Relaxed structures: Ti2Rh6B

In Ti2Rh6B, every Ti atom was replaced by Sc or Zr. Each began in the structure of Ti2Rh6B, and the atoms and the lattice relaxed within its symmetry.

Ti2Rh6B (Fm-3m), relaxed in LDA (GPAW):
{"group": "Fm-3m", "cell": {"a": 7.748}, "sites": [["B", "4a", 0, 0, 0], ["Rh", "24e", 0, 0, 0.2587], ["Ti", "8c", 0.25, 0.25, 0.25]]}

Ti2Rh6B (Fm-3m), relaxed in vdW-DF3-opt1 (Quantum ESPRESSO):
{"group": "Fm-3m", "cell": {"a": 7.822}, "sites": [["B", "4a", 0, 0, 0], ["Rh", "24e", 0, 0, 0.2586], ["Ti", "8c", 0.25, 0.25, 0.25]]}

Ti2Rh6B (Fm-3m), relaxed in r2SCAN+D3(BJ) (our DFT code):
{"group": "Fm-3m", "cell": {"a": 7.8}, "sites": [["B", "4a", 0, 0, 0], ["Rh", "24e", 0, 0, 0.2583], ["Ti", "8c", 0.25, 0.25, 0.25]]}

Ti2Rh6B (Fm-3m), relaxed in HISS (our DFT code):
{"group": "Fm-3m", "cell": {"a": 7.769}, "sites": [["B", "4a", 0, 0, 0], ["Rh", "24e", 0, 0, 0.2573], ["Ti", "8c", 0.25, 0.25, 0.25]]}

Sc2Rh6B (Fm-3m), relaxed in LDA (GPAW):
{"group": "Fm-3m", "cell": {"a": 7.865}, "sites": [["B", "4a", 0, 0, 0], ["Rh", "24e", 0, 0, 0.259], ["Sc", "8c", 0.25, 0.25, 0.25]]}

Sc2Rh6B (Fm-3m), relaxed in vdW-DF3-opt1 (Quantum ESPRESSO):
{"group": "Fm-3m", "cell": {"a": 7.944}, "sites": [["B", "4a", 0, 0, 0], ["Rh", "24e", 0, 0, 0.2589], ["Sc", "8c", 0.25, 0.25, 0.25]]}

Sc2Rh6B (Fm-3m), relaxed in r2SCAN+D3(BJ) (our DFT code):
{"group": "Fm-3m", "cell": {"a": 7.926}, "sites": [["B", "4a", 0, 0, 0], ["Rh", "24e", 0, 0, 0.2585], ["Sc", "8c", 0.25, 0.25, 0.25]]}

Sc2Rh6B (Fm-3m), relaxed in HISS (our DFT code):
{"group": "Fm-3m", "cell": {"a": 7.916}, "sites": [["B", "4a", 0, 0, 0], ["Rh", "24e", 0, 0, 0.2573], ["Sc", "8c", 0.25, 0.25, 0.25]]}

Sc2Rh6B (Fm-3m), relaxed in HSE06 (our DFT code):
{"group": "Fm-3m", "cell": {"a": 7.936}, "sites": [["B", "4a", 0, 0, 0], ["Rh", "24e", 0, 0, 0.2578], ["Sc", "8c", 0.25, 0.25, 0.25]]}

Zr2Rh6B (Fm-3m), relaxed in PBEsol (our DFT code):
{"group": "Fm-3m", "cell": {"a": 7.968}, "sites": [["B", "4a", 0, 0, 0], ["Rh", "24e", 0, 0, 0.2576], ["Zr", "8c", 0.25, 0.25, 0.25]]}

Zr2Rh6B (Fm-3m), relaxed in LDA (GPAW):
{"group": "Fm-3m", "cell": {"a": 7.92}, "sites": [["B", "4a", 0, 0, 0], ["Rh", "24e", 0, 0, 0.2578], ["Zr", "8c", 0.25, 0.25, 0.25]]}

Zr2Rh6B (Fm-3m), relaxed in vdW-DF3-opt1 (Quantum ESPRESSO):
{"group": "Fm-3m", "cell": {"a": 8.0}, "sites": [["B", "4a", 0, 0, 0], ["Rh", "24e", 0, 0, 0.2577], ["Zr", "8c", 0.25, 0.25, 0.25]]}

Zr2Rh6B (Fm-3m), relaxed in r2SCAN+D3(BJ) (our DFT code):
{"group": "Fm-3m", "cell": {"a": 7.979}, "sites": [["B", "4a", 0, 0, 0], ["Rh", "24e", 0, 0, 0.2573], ["Zr", "8c", 0.25, 0.25, 0.25]]}

Zr2Rh6B (Fm-3m), relaxed in HISS (our DFT code):
{"group": "Fm-3m", "cell": {"a": 7.956}, "sites": [["B", "4a", 0, 0, 0], ["Rh", "24e", 0, 0, 0.2562], ["Zr", "8c", 0.25, 0.25, 0.25]]}

Zr2Rh6B (Fm-3m), relaxed in HSE06 (our DFT code):
{"group": "Fm-3m", "cell": {"a": 7.977}, "sites": [["B", "4a", 0, 0, 0], ["Rh", "24e", 0, 0, 0.2566], ["Zr", "8c", 0.25, 0.25, 0.25]]}

Sc2Rh6B (Fm-3m), held on the lattice of Ti2Rh6B, relaxed in r2SCAN (our DFT code):
{"group": "Fm-3m", "cell": {"a": 7.835}, "sites": [["B", "4a", 0, 0, 0], ["Rh", "24e", 0, 0, 0.2588], ["Sc", "8c", 0.25, 0.25, 0.25]]}

Sc2Rh6B (Fm-3m), held on the lattice of Ti2Rh6B, relaxed in PBEsol (our DFT code):
{"group": "Fm-3m", "cell": {"a": 7.796}, "sites": [["B", "4a", 0, 0, 0], ["Rh", "24e", 0, 0, 0.2591], ["Sc", "8c", 0.25, 0.25, 0.25]]}

Sc2Rh6B (Fm-3m), held on the lattice of Ti2Rh6B, relaxed in LDA (GPAW):
{"group": "Fm-3m", "cell": {"a": 7.748}, "sites": [["B", "4a", 0, 0, 0], ["Rh", "24e", 0, 0, 0.2592], ["Sc", "8c", 0.25, 0.25, 0.25]]}

Sc2Rh6B (Fm-3m), held on the lattice of Ti2Rh6B, relaxed in vdW-DF3-opt1 (Quantum ESPRESSO):
{"group": "Fm-3m", "cell": {"a": 7.822}, "sites": [["B", "4a", 0, 0, 0], ["Rh", "24e", 0, 0, 0.2591], ["Sc", "8c", 0.25, 0.25, 0.25]]}

Sc2Rh6B (Fm-3m), held on the lattice of Ti2Rh6B, relaxed in r2SCAN+D3(BJ) (our DFT code):
{"group": "Fm-3m", "cell": {"a": 7.8}, "sites": [["B", "4a", 0, 0, 0], ["Rh", "24e", 0, 0, 0.2588], ["Sc", "8c", 0.25, 0.25, 0.25]]}

Sc2Rh6B (Fm-3m), held on the lattice of Ti2Rh6B, relaxed in HISS (our DFT code):
{"group": "Fm-3m", "cell": {"a": 7.769}, "sites": [["B", "4a", 0, 0, 0], ["Rh", "24e", 0, 0, 0.2578], ["Sc", "8c", 0.25, 0.25, 0.25]]}

Sc2Rh6B (Fm-3m), held on the lattice of Ti2Rh6B, relaxed in HSE06 (our DFT code):
{"group": "Fm-3m", "cell": {"a": 7.796}, "sites": [["B", "4a", 0, 0, 0], ["Rh", "24e", 0, 0, 0.2582], ["Sc", "8c", 0.25, 0.25, 0.25]]}
